Relaxed structures: Pt2NiCd

In Pt2NiCd, every Cd atom was replaced by Zn or In. Each began in the structure of Pt2NiCd, and the atoms and the lattice relaxed within its symmetry.

Pt2NiZn (C2/m), held on the lattice of Pt2NiCd, spin-polarized, relaxed in LDA (VASP):
{"group": "C2/m", "cell": {"a": 9.057, "b": 2.77, "c": 4.715, "beta": 102.23}, "sites": [["Ni", "2d", 0, 0.5, 0.5], ["Pt", "4i", 0.2495, 0, 0.7462], ["Zn", "2a", 0, 0, 0]]}
